Relaxed structures: Cd5ZnSTe5

One point defect at a time was put into Cd5ZnSTe5: Cd vacancy (site 3 of 5); Cd vacancy (site 4 of 5); S-on-Te antisite (site 2 of 5). The perfect cell has 36 atoms. Its lattice was held, and the atoms relaxed.

A neutral Cd vacancy (site 3 of 5) in Cd5ZnSTe5 (P3m1), 36-atom cell, spin-polarized, relaxed in r2SCAN:
{"group": "P31m", "cell": {"a": 7.788, "c": 22.202}, "sites": [["Cd", "1a", 0, 0, 0.1774], ["Cd", "1a", 0, 0, 0.8239], ["Cd", "2b", "1/3", "2/3", 0.1805], ["Cd", "2b", "1/3", "2/3", 0.5036], ["Cd", "2b", "1/3", "2/3", 0.8246], ["Cd", "3c", 0, 0.6666, 0.0021], ["Cd", "3c", 0, 0.678, 0.6439], ["S", "1a", 0, 0, 0.6182], ["S", "2b", "1/3", "2/3", 0.6194], ["Te", "1a", 0, 0, 0.3042], ["Te", "1a", 0, 0, 0.953], ["Te", "2b", "1/3", "2/3", 0.308], ["Te", "2b", "1/3", "2/3", 0.9531], ["Te", "3c", 0, 0.6648, 0.1297], ["Te", "3c", 0, 0.6659, 0.7764], ["Te", "3c", 0, 0.7003, 0.464], ["Zn", "3c", 0, 0.6692, 0.3463]]}

A neutral Cd vacancy (site 3 of 5) in Cd5ZnSTe5 (P3m1), 36-atom cell, spin-polarized, relaxed in PBEsol:
{"group": "P31m", "cell": {"a": 7.711, "c": 21.98}, "sites": [["Cd", "1a", 0, 0, 0.1769], ["Cd", "1a", 0, 0, 0.8243], ["Cd", "2b", "1/3", "2/3", 0.1813], ["Cd", "2b", "1/3", "2/3", 0.5029], ["Cd", "2b", "1/3", "2/3", 0.8241], ["Cd", "3c", 0, 0.666, 0.0022], ["Cd", "3c", 0, 0.6784, 0.6435], ["S", "1a", 0, 0, 0.6152], ["S", "2b", "1/3", "2/3", 0.6191], ["Te", "1a", 0, 0, 0.3039], ["Te", "1a", 0, 0, 0.9532], ["Te", "2b", "1/3", "2/3", 0.3089], ["Te", "2b", "1/3", "2/3", 0.9527], ["Te", "3c", 0, 0.664, 0.1298], ["Te", "3c", 0, 0.6667, 0.7758], ["Te", "3c", 0, 0.7075, 0.4652], ["Zn", "3c", 0, 0.6703, 0.347]]}

A neutral Cd vacancy (site 4 of 5) in Cd5ZnSTe5 (P3m1), 36-atom cell, spin-polarized, relaxed in r2SCAN:
{"group": "P31m", "cell": {"a": 7.788, "c": 22.202}, "sites": [["Cd", "1a", 0, 0, 0.0024], ["Cd", "2b", "1/3", "2/3", 0.6498], ["Cd", "2b", "1/3", "2/3", 0.999], ["Cd", "3c", 0, 0.3132, 0.8228], ["Cd", "3c", 0, 0.3347, 0.1769], ["Cd", "3c", 0, 0.3368, 0.514], ["S", "3c", 0, 0.3666, 0.6238], ["Te", "1a", 0, 0, 0.1295], ["Te", "1a", 0, 0, 0.4632], ["Te", "1a", 0, 0, 0.7622], ["Te", "2b", "1/3", "2/3", 0.1274], ["Te", "2b", "1/3", "2/3", 0.4593], ["Te", "2b", "1/3", "2/3", 0.7816], ["Te", "3c", 0, 0.3303, 0.9522], ["Te", "3c", 0, 0.3324, 0.3044], ["Zn", "1a", 0, 0, 0.3438], ["Zn", "2b", "1/3", "2/3", 0.3408]]}

A neutral Cd vacancy (site 4 of 5) in Cd5ZnSTe5 (P3m1), 36-atom cell, spin-polarized, relaxed in PBEsol:
{"group": "P31m", "cell": {"a": 7.711, "c": 21.98}, "sites": [["Cd", "1a", 0, 0, 0.0026], ["Cd", "2b", "1/3", "2/3", 0.6496], ["Cd", "2b", "1/3", "2/3", 0.9985], ["Cd", "3c", 0, 0.3115, 0.8223], ["Cd", "3c", 0, 0.3352, 0.1769], ["Cd", "3c", 0, 0.3368, 0.5148], ["S", "3c", 0, 0.362, 0.6252], ["Te", "1a", 0, 0, 0.1295], ["Te", "1a", 0, 0, 0.4637], ["Te", "1a", 0, 0, 0.7597], ["Te", "2b", "1/3", "2/3", 0.1269], ["Te", "2b", "1/3", "2/3", 0.46], ["Te", "2b", "1/3", "2/3", 0.7813], ["Te", "3c", 0, 0.3297, 0.9515], ["Te", "3c", 0, 0.3325, 0.3045], ["Zn", "1a", 0, 0, 0.3439], ["Zn", "2b", "1/3", "2/3", 0.341]]}

A neutral S-on-Te antisite (site 2 of 5) in Cd5ZnSTe5 (P3m1), 36-atom cell, relaxed in r2SCAN:
{"group": "P31m", "cell": {"a": 7.788, "c": 22.202}, "sites": [["Cd", "1a", 0, 0, 0.1876], ["Cd", "1a", 0, 0, 0.5094], ["Cd", "1a", 0, 0, 0.8243], ["Cd", "2b", "1/3", "2/3", 0.1768], ["Cd", "2b", "1/3", "2/3", 0.5033], ["Cd", "2b", "1/3", "2/3", 0.8285], ["Cd", "3c", 0, 0.6639, 0.6501], ["Cd", "3c", 0, 0.6708, 0.0037], ["S", "1a", 0, 0, 0.3052], ["S", "1a", 0, 0, 0.6234], ["S", "2b", "1/3", "2/3", 0.6188], ["Te", "1a", 0, 0, 0.9525], ["Te", "2b", "1/3", "2/3", 0.3042], ["Te", "2b", "1/3", "2/3", 0.9563], ["Te", "3c", 0, 0.664, 0.7786], ["Te", "3c", 0, 0.6723, 0.4567], ["Te", "3c", 0, 0.6736, 0.1316], ["Zn", "3c", 0, 0.6942, 0.3365]]}

A neutral S-on-Te antisite (site 2 of 5) in Cd5ZnSTe5 (P3m1), 36-atom cell, relaxed in PBEsol:
{"group": "P31m", "cell": {"a": 7.711, "c": 21.98}, "sites": [["Cd", "1a", 0, 0, 0.1875], ["Cd", "1a", 0, 0, 0.5098], ["Cd", "1a", 0, 0, 0.8242], ["Cd", "2b", "1/3", "2/3", 0.1769], ["Cd", "2b", "1/3", "2/3", 0.5033], ["Cd", "2b", "1/3", "2/3", 0.8287], ["Cd", "3c", 0, 0.6637, 0.65], ["Cd", "3c", 0, 0.671, 0.0037], ["S", "1a", 0, 0, 0.3048], ["S", "1a", 0, 0, 0.6239], ["S", "2b", "1/3", "2/3", 0.6189], ["Te", "1a", 0, 0, 0.9523], ["Te", "2b", "1/3", "2/3", 0.3044], ["Te", "2b", "1/3", "2/3", 0.9565], ["Te", "3c", 0, 0.6638, 0.7787], ["Te", "3c", 0, 0.6725, 0.4566], ["Te", "3c", 0, 0.6735, 0.1316], ["Zn", "3c", 0, 0.6944, 0.3361]]}
